Relaxed structures: SiP

Sheets with different numbers of (001) layers were taken from layered SiP, stacked as in the bulk. Each sheet stands free in vacuum, and its atoms and in-plane lattice relaxed.

A sheet of SiP (Cmc21), 1 layer, relaxed in r2SCAN+D3(BJ) (VASP):
12
Lattice="10.3331 -0.0065 0 -0.5939 3.4592 0 0 0 17.7207" pbc="T T F"
P 2.292 0.394 6.526
P 9.205 1.58 7.174
P 5.111 2.658 7.228
Si 1.057 1.962 7.58
Si 4.121 0.708 7.802
Si 8.539 3.247 8.563
Si 6.316 2.865 9.158
Si 0.994 1.951 9.919
Si 4.059 0.697 10.141
P 0.005 0.001 10.493
P 6.244 1.072 10.548
P 2.823 2.265 11.196

A sheet of SiP (Cmc21), 1 layer, relaxed in rev-vdW-DF2 (VASP):
12
Lattice="10.3707 -0.0071 0 -0.5963 3.4729 0 0 0 17.7207" pbc="T T F"
P 2.301 0.395 6.49
P 9.231 1.585 7.147
P 5.137 2.67 7.207
Si 1.061 1.97 7.571
Si 4.132 0.709 7.798
Si 8.57 3.259 8.56
Si 6.338 2.876 9.162
Si 1.002 1.96 9.924
Si 4.073 0.699 10.15
P 9.771 3.465 10.515
P 6.273 1.077 10.575
P 2.833 2.274 11.231

A sheet of SiP (Cmc21), 2 layers, relaxed in r2SCAN+D3(BJ) (VASP):
24
Lattice="10.3484 -0.0044 0 -0.5941 3.4602 0 0 0 24.479" pbc="T T F"
P 2.292 0.394 6.476
P 9.219 1.583 7.132
P 5.122 2.661 7.162
Si 1.057 1.963 7.533
Si 4.133 0.71 7.738
Si 8.554 3.25 8.521
Si 6.325 2.867 9.097
Si 1.004 1.953 9.87
Si 4.065 0.698 10.074
P 0.016 0.003 10.447
P 6.247 1.073 10.482
P 2.838 2.268 11.132
P 7.457 3.061 13.343
P 4.647 0.798 14.047
P 0.523 1.871 13.988
Si 8.688 1.492 14.397
Si 5.633 2.748 14.62
Si 1.199 0.206 15.373
Si 3.425 0.588 15.966
Si 8.756 1.503 16.734
Si 5.686 2.757 16.956
P 9.747 3.455 17.305
P 3.497 2.382 17.354
P 6.924 1.189 18.01

A sheet of SiP (Cmc21), 2 layers, relaxed in rev-vdW-DF2 (VASP):
24
Lattice="10.4026 -0.0039 0 -0.597 3.4773 0 0 0 24.479" pbc="T T F"
P 2.31 0.397 6.489
P 9.269 1.591 7.151
P 5.164 2.676 7.181
Si 1.069 1.973 7.569
Si 4.159 0.714 7.775
Si 8.606 3.267 8.563
Si 6.364 2.882 9.142
Si 1.02 1.965 9.919
Si 4.092 0.703 10.124
P 0.015 0.003 10.515
P 6.292 1.08 10.551
P 2.86 2.281 11.212
P 7.491 3.076 13.262
P 0.523 1.88 13.917
P 4.66 0.8 13.982
Si 8.725 1.498 14.345
Si 5.663 2.762 14.573
Si 1.198 0.206 15.326
Si 3.436 0.59 15.924
Si 8.79 1.509 16.696
Si 5.708 2.77 16.922
P 3.503 2.391 17.336
P 9.798 3.472 17.283
P 6.952 1.194 18
